Relaxed structures: NbTa2ReS8

In NbTa2ReS8, every S atom was replaced by Se or Te. Each began in the structure of NbTa2ReS8, and the atoms and the lattice relaxed within its symmetry.

NbTa2ReS8 (P3m1), unstable to distortion according to a learned potential, relaxed in rev-vdW-DF2 (VASP):
{"group": "P3m1", "cell": {"a": 3.304, "c": 24.058}, "sites": [["Nb", "1a", 0, 0, 0.871], ["Re", "1c", "2/3", "1/3", 0.6255], ["S", "1a", 0, 0, 0.0592], ["S", "1a", 0, 0, 0.19], ["S", "1a", 0, 0, 0.5646], ["S", "1a", 0, 0, 0.6866], ["S", "1c", "2/3", "1/3", 0.314], ["S", "1c", "2/3", "1/3", 0.4447], ["S", "1c", "2/3", "1/3", 0.8052], ["S", "1c", "2/3", "1/3", 0.9359], ["Ta", "1a", 0, 0, 0.3789], ["Ta", "1c", "2/3", "1/3", 0.1245]]}

NbTa2ReS8 (P3m1), unstable to distortion according to a learned potential, relaxed in optB88-vdW (CP2K):
{"group": "P3m1", "cell": {"a": 3.328, "c": 24.343}, "sites": [["Nb", "1a", 0, 0, 0.8714], ["Re", "1c", "2/3", "1/3", 0.6253], ["S", "1a", 0, 0, 0.0603], ["S", "1a", 0, 0, 0.1893], ["S", "1a", 0, 0, 0.565], ["S", "1a", 0, 0, 0.6858], ["S", "1c", "2/3", "1/3", 0.3144], ["S", "1c", "2/3", "1/3", 0.4433], ["S", "1c", "2/3", "1/3", 0.8059], ["S", "1c", "2/3", "1/3", 0.9361], ["Ta", "1a", 0, 0, 0.3785], ["Ta", "1c", "2/3", "1/3", 0.1247]]}

NbTa2ReSe8 (P3m1), unstable to distortion according to a learned potential, relaxed in optB88-vdW (CP2K):
{"group": "P3m1", "cell": {"a": 3.474, "c": 25.977}, "sites": [["Nb", "1a", 0, 0, 0.871], ["Re", "1c", "2/3", "1/3", 0.6253], ["Se", "1a", 0, 0, 0.06], ["Se", "1a", 0, 0, 0.1897], ["Se", "1a", 0, 0, 0.5646], ["Se", "1a", 0, 0, 0.6861], ["Se", "1c", "2/3", "1/3", 0.3143], ["Se", "1c", "2/3", "1/3", 0.4438], ["Se", "1c", "2/3", "1/3", 0.8054], ["Se", "1c", "2/3", "1/3", 0.9361], ["Ta", "1a", 0, 0, 0.3788], ["Ta", "1c", "2/3", "1/3", 0.1249]]}

NbTa2ReTe8 (P3m1), unstable to distortion according to a learned potential, relaxed in optB88-vdW (CP2K):
{"group": "P3m1", "cell": {"a": 3.738, "c": 28.246}, "sites": [["Nb", "1a", 0, 0, 0.8712], ["Re", "1c", "2/3", "1/3", 0.6252], ["Ta", "1a", 0, 0, 0.3787], ["Ta", "1c", "2/3", "1/3", 0.1248], ["Te", "1a", 0, 0, 0.06], ["Te", "1a", 0, 0, 0.1897], ["Te", "1a", 0, 0, 0.5651], ["Te", "1a", 0, 0, 0.6853], ["Te", "1c", "2/3", "1/3", 0.314], ["Te", "1c", "2/3", "1/3", 0.4435], ["Te", "1c", "2/3", "1/3", 0.8058], ["Te", "1c", "2/3", "1/3", 0.9366]]}
